Relaxed structures: Si5Ge2Sn3

In Si5Ge2Sn3, one Ge atom in 6 (next to 4 Sn) was replaced by P, S or As. All runs used one cell of 30 atoms, in which the atoms and the lattice relaxed.

Si5Ge2Sn3 (started in Imm2), relaxed in HSE12s:
{"group": "C2", "cell": {"a": 5.807, "b": 29.223, "c": 4.105, "beta": 134.97}, "sites": [["Ge", "2a", 0, 0.1034, 0], ["Ge", "2b", 0, 0.8449, 0.5], ["Si", "2a", 0, 0.2988, 0], ["Si", "2a", 0, 0.4964, 0], ["Si", "2a", 0, 0.7108, 0], ["Si", "2a", 0, 0.8907, 0], ["Si", "2b", 0, 0.2547, 0.5], ["Sn", "2b", 0, 0.0489, 0.5], ["Sn", "2b", 0, 0.4436, 0.5], ["Sn", "2b", 0, 0.6577, 0.5]]}

P substituting for Ge (next to 4 Sn) in Si5Ge2Sn3 (Imm2), 1 in 6, relaxed in r2SCAN:
30
Lattice="4.1198 4.1133 0 8.2333 -4.107 0 -2.0599 -2.0566 -14.5346" pbc="T T T"
Sn -0.001 -2.056 -13.121
Sn 8.221 -2.056 -13.105
Sn 4.129 -2.049 -13.105
Ge 2.064 -2.062 -11.514
P 6.175 -2.052 -11.511
Ge 10.287 -2.043 -11.514
Sn 6.18 -4.095 -9.921
Sn 2.059 0.001 -9.91
Sn 6.171 -0.01 -9.921
Si 8.239 -4.09 -8.372
Si 4.112 -0.015 -8.372
Si 8.235 0.004 -8.38
Si 4.108 -2.059 -7.11
Si 8.243 -2.046 -7.11
Si 4.119 2.058 -7.127
Si 2.053 -2.051 -5.862
Si 6.175 -2.052 -5.86
Si 2.065 2.054 -5.862
Ge 2.059 0.001 -4.529
Ge 6.171 0.009 -4.53
Ge 10.3 0 -4.53
Si 0.003 -0.007 -3.211
Si 4.115 0.009 -3.211
Si 8.235 0.004 -3.215
Sn 8.228 -2.059 -1.668
Sn 4.123 -2.046 -1.668
Sn 4.119 2.058 -1.645
Si 6.175 -2.052 -0.105
Si 10.274 -2.053 -0.115
Si 6.196 2.061 -0.115

P substituting for Ge (next to 4 Sn) in Si5Ge2Sn3 (Imm2), 1 in 6, relaxed in PBEsol:
30
Lattice="4.1082 4.1049 0 8.2095 -4.0979 0 -2.0541 -2.0525 -14.4892" pbc="T T T"
Sn -0.001 -2.051 -13.084
Sn 8.194 -2.052 -13.062
Sn 4.121 -2.044 -13.062
Ge 2.056 -2.056 -11.475
P 6.158 -2.048 -11.473
Ge 10.259 -2.04 -11.475
Sn 6.163 -4.082 -9.888
Sn 2.053 0.001 -9.87
Sn 6.153 -0.013 -9.888
Si 8.214 -4.08 -8.337
Si 4.102 -0.016 -8.337
Si 8.212 0.005 -8.349
Si 4.096 -2.056 -7.086
Si 8.219 -2.04 -7.086
Si 4.107 2.054 -7.105
Si 2.046 -2.046 -5.846
Si 6.158 -2.048 -5.842
Si 2.06 2.048 -5.846
Ge 2.053 0.001 -4.519
Ge 6.152 0.01 -4.521
Ge 10.272 -0.001 -4.521
Si 0.004 -0.009 -3.204
Si 4.102 0.011 -3.204
Si 8.212 0.005 -3.211
Sn 8.202 -2.054 -1.667
Sn 4.114 -2.041 -1.667
Sn 4.107 2.054 -1.64
Si 6.158 -2.048 -0.105
Si 10.242 -2.047 -0.118
Si 6.181 2.056 -0.118

S substituting for Ge (next to 4 Sn) in Si5Ge2Sn3 (Imm2), 1 in 6, relaxed in r2SCAN:
30
Lattice="4.0197 4.0782 0 8.0314 -4.0702 0 -2.0099 -2.0391 -15.0434" pbc="T T T"
Sn 4.482 -2.051 -13.774
Sn 7.566 -2.017 -13.774
Sn -0.001 -2.038 -13.559
Ge 2.267 -2.095 -12.083
Ge 9.781 -1.973 -12.083
S 6.024 -2.034 -11.213
Sn 2.009 0.001 -10.424
Sn 5.992 -4.246 -10.123
Sn 6.056 0.179 -10.123
Si 0.069 -0.049 -8.683
Si 3.948 0.052 -8.683
Si 8.034 0.005 -8.539
Si 8.016 -2.075 -7.355
Si 4.032 -1.993 -7.355
Si 4.018 2.04 -7.346
Si 2.023 -2.042 -6.045
Si 6.024 -2.034 -6.024
Si 10.026 -2.026 -6.045
Ge 2.009 0.001 -4.704
Ge 6.057 0.008 -4.677
Ge 10.011 0.003 -4.677
Si -0.004 -0.027 -3.353
Si 4.021 0.03 -3.353
Si 8.034 0.005 -3.273
Sn 8.056 -2.097 -1.772
Sn 3.992 -1.97 -1.772
Sn 4.018 2.04 -1.736
Si 6.024 -2.034 -0.238
Si 2.01 1.995 -0.151
Si 6.027 2.085 -0.151

S substituting for Ge (next to 4 Sn) in Si5Ge2Sn3 (Imm2), 1 in 6, relaxed in PBEsol:
30
Lattice="4.0105 4.0671 0 8.0111 -4.0572 0 -2.0053 -2.0336 -14.9811" pbc="T T T"
Sn 4.483 -2.043 -13.703
Sn 7.535 -2.011 -13.703
Sn -0.002 -2.032 -13.493
Ge 2.27 -2.088 -12.043
Ge 9.748 -1.966 -12.043
S 6.009 -2.027 -11.199
Sn 2.004 0.002 -10.39
Sn 5.979 -4.244 -10.083
Sn 6.04 0.191 -10.083
Si 0.076 -0.048 -8.651
Si 3.931 0.051 -8.651
Si 8.014 0.007 -8.501
Si 7.995 -2.072 -7.329
Si 4.024 -1.982 -7.329
Si 4.009 2.035 -7.319
Si 2.019 -2.038 -6.025
Si 6.009 -2.027 -5.999
Si 9.999 -2.016 -6.025
Ge 2.004 0.002 -4.691
Ge 6.048 0.01 -4.657
Ge 9.981 0.004 -4.657
Si -0.004 -0.029 -3.343
Si 4.012 0.032 -3.343
Si 8.014 0.007 -3.246
Sn 8.037 -2.096 -1.757
Sn 3.981 -1.958 -1.757
Sn 4.009 2.035 -1.725
Si 6.009 -2.027 -0.224
Si 2.007 1.99 -0.14
Si 6.011 2.081 -0.14

S substituting for Ge (next to 4 Sn) in Si5Ge2Sn3 (Imm2), 1 in 6, relaxed in HSE12s:
30
Lattice="4.0119 4.0731 0 8.0143 -4.0635 0 -2.006 -2.0366 -15.0185" pbc="T T T"
Sn 4.473 -2.046 -13.759
Sn 7.55 -2.014 -13.759
Sn -0.002 -2.035 -13.533
Ge 2.266 -2.091 -12.058
Ge 9.757 -1.969 -12.058
S 6.011 -2.03 -11.191
Sn 2.004 0.002 -10.402
Sn 5.977 -4.227 -10.11
Sn 6.046 0.167 -10.11
Si 0.066 -0.05 -8.674
Si 3.943 0.054 -8.674
Si 8.017 0.006 -8.527
Si 7.999 -2.072 -7.346
Si 4.024 -1.988 -7.346
Si 4.01 2.038 -7.336
Si 2.019 -2.038 -6.036
Si 6.011 -2.03 -6.017
Si 10.004 -2.022 -6.036
Ge 2.004 0.002 -4.694
Ge 6.045 0.009 -4.668
Ge 9.99 0.004 -4.668
Si -0.005 -0.03 -3.342
Si 4.013 0.033 -3.342
Si 8.017 0.006 -3.262
Sn 8.039 -2.095 -1.768
Sn 3.984 -1.966 -1.768
Sn 4.01 2.038 -1.728
Si 6.011 -2.03 -0.239
Si 2.003 1.99 -0.15
Si 6.017 2.087 -0.15

As substituting for Ge (next to 4 Sn) in Si5Ge2Sn3 (Imm2), 1 in 6, relaxed in r2SCAN:
30
Lattice="4.1268 4.1201 0 8.2498 -4.1163 0 -2.0634 -2.06 -14.5863" pbc="T T T"
Sn -0.001 -2.059 -13.164
Sn 4.088 -2.054 -13.197
Sn 8.287 -2.061 -13.197
Ge 2.063 -2.059 -11.556
As 6.188 -2.058 -11.555
Ge 2.063 2.06 -11.556
Sn 6.191 -4.154 -9.915
Sn 2.063 0.001 -9.948
Sn 6.184 0.039 -9.915
Si 0.015 0.008 -8.39
Si 4.111 -0.006 -8.39
Si 8.251 0.003 -8.384
Si 4.12 -2.058 -7.125
Si 8.256 -2.057 -7.125
Si 4.126 2.061 -7.135
Si 2.061 -2.059 -5.875
Si 6.188 -2.058 -5.874
Si 2.065 2.06 -5.875
Ge 2.063 0.001 -4.544
Ge 6.186 0.004 -4.544
Ge 10.316 0.001 -4.544
Si 0 -0.003 -3.227
Si 4.125 0.004 -3.227
Si 8.251 0.003 -3.229
Sn 4.123 -2.056 -1.681
Sn 8.252 -2.059 -1.681
Sn 4.126 2.061 -1.669
Si 6.188 -2.058 -0.136
Si 2.056 2.046 -0.129
Si 6.196 2.075 -0.129

As substituting for Ge (next to 4 Sn) in Si5Ge2Sn3 (Imm2), 1 in 6, relaxed in PBEsol:
30
Lattice="4.1155 4.112 0 8.2269 -4.1079 0 -2.0578 -2.056 -14.54" pbc="T T T"
Sn 8.263 -2.057 -13.156
Sn 4.078 -2.05 -13.156
Sn -0.001 -2.055 -13.126
Ge 2.056 -2.053 -11.516
As 6.171 -2.053 -11.515
Ge 2.058 2.055 -11.516
Sn 6.175 -4.144 -9.878
Sn 2.057 0.001 -9.908
Sn 6.166 0.038 -9.878
Si 0.015 0.008 -8.354
Si 4.099 -0.007 -8.354
Si 8.228 0.003 -8.35
Si 4.108 -2.055 -7.1
Si 8.233 -2.052 -7.1
Si 4.115 2.057 -7.111
Si 2.055 -2.054 -5.858
Si 6.171 -2.053 -5.856
Si 2.06 2.055 -5.858
Ge 2.057 0.001 -4.534
Ge 6.169 0.004 -4.535
Ge 10.288 0.001 -4.535
Si 0 -0.004 -3.221
Si 4.114 0.005 -3.221
Si 8.228 0.003 -3.224
Sn 4.113 -2.051 -1.68
Sn 8.228 -2.055 -1.68
Sn 4.115 2.057 -1.667
Si 6.171 -2.053 -0.138
Si 2.049 2.042 -0.132
Si 6.18 2.072 -0.132
